Magnetic moments of Na2MnO2 (C2/c)

The starting structure is Materials Project mp-559081.

VASP relaxed the atoms and the lattice in PBE+U, with PBE PAW potentials (O, Na_pv, Mn_pv), a 520 eV cutoff, Gaussian smearing of 0.05 eV, U = 3.9 eV on Mn d and 3×3×4 k-points along the computed cell's own vectors. r2SCAN was run once at that geometry, with no U, from the same starting spins. The spins are collinear and spin–orbit coupling is left out, so no moment has an orbital part. An atom's moment is the part within a sphere round it, so the atoms' moments needn't add up to the cell's. In a test, such moments on V to Ni lay typically 0.2 to 0.4 μB from measured ordered moments. In a test, a search of spin orders like the one below ended with antiparallel spins for three in four known antiferromagnets, and with parallel ones for seven in eight ferromagnets.

Computing times, on virtual CPUs of a shared Intel Xeon server
Method | k-points | Work | Runs | Total CPU time
PBE+U (VASP) | 3×3×4 | 1 cell of 30 atoms, relaxed | 6 | 4.9 h
r2SCAN (VASP) | 3×3×4 | 1 cell of 30 atoms, fixed geometry | 1 | 1.7 h
A total includes any relaxation, mostly from another method's geometry, and further runs for band edges, spin states, other properties or references, whose cells and meshes can differ.

The PBE+U formation energy is against the pure elements, each relaxed by the same method but with no U on Mn. It includes the fitted corrections of Wang et al. (2021) that the Materials Project uses: −0.687 eV for each O and −1.668 eV for each Mn. In a test on known compounds, such values lay typically 0.05 eV per atom from measured enthalpies, and over 0.18 in one case of ten. It doesn't show whether the crystal is stable against other compounds.

The crystal is monoclinic (C2/c). Its 30-atom cell in POSCAR format:
Na2MnO2
1.0
6.3196 -6.1268 0.0574
6.3196 6.1268 0.0574
-2.9172 0 5.4252
O Na Mn
12 12 6
Direct
0.9012 0.3273 0.0337
0.6727 0.0988 0.4663
0.0988 0.6727 0.9663
0.3273 0.9012 0.5337
0.78 0.8952 0.9834
0.1048 0.22 0.5166
0.8952 0.78 0.4834
0.22 0.1048 0.0166
0.5106 0.2852 0.8988
0.7148 0.4894 0.6012
0.2852 0.5106 0.3988
0.4894 0.7148 0.1012
0.0619 0.9381 0.25
0.9381 0.0619 0.75
0.1919 0.8081 0.75
0.8081 0.1919 0.25
0.9952 0.4052 0.7593
0.5948 0.0048 0.7407
0.0048 0.5948 0.2407
0.4052 0.9952 0.2593
0.4698 0.3249 0.2714
0.5302 0.6751 0.7286
0.3249 0.4698 0.7714
0.6751 0.5302 0.2286
0.3162 0.6838 0.25
0.1337 0.2902 0.2423
0.7098 0.8663 0.2577
0.6838 0.3162 0.75
0.8663 0.7098 0.7577
0.2902 0.1337 0.7423

Spin moments in μB, in the same order of atoms:
PBE+U: −0.07 −0.07 0.07 0.07 0.00 0.00 0.00 0.00 0.01 0.01 −0.01 −0.01 0.00 0.00 0.00 0.00 0.00 0.00 0.00 0.00 0.00 0.00 0.00 0.00 4.51 −4.51 −4.51 −4.51 4.51 4.51
r2SCAN: −0.12 −0.12 0.12 0.12 0.00 0.00 0.00 0.00 0.01 0.01 −0.01 −0.01 0.00 0.00 0.00 0.00 0.00 0.00 0.00 0.00 0.00 0.00 0.00 0.00 4.37 −4.37 −4.37 −4.37 4.37 4.37

Property | Method and value
Net spin moment of the 30-atom cell | PBE+U gives 0.00 μB, r2SCAN gives 0.00 μB
Formation energy | PBE+U gives −1.697 eV/atom
Volume | PBE+U gives 14.07 Å³ per atom

In PBE+U the state given has antiparallel spins that cancel, and a gap at the computed k-points. Its spins started with sizes of 5 μB on Mn. The crystal was first relaxed from a start with parallel spins, and two other patterns of signs were then tried at that geometry. The lower lay 33 meV per atom of Mn below the first state, so it was relaxed in its turn and is the one given. The first had parallel spins, with a net moment of 30.00 μB for this cell. An order that wasn't tried may lie lower. The relaxation kept the symmetry of the atoms and their starting spins. Any distortions of under 0.02 Å were then averaged out.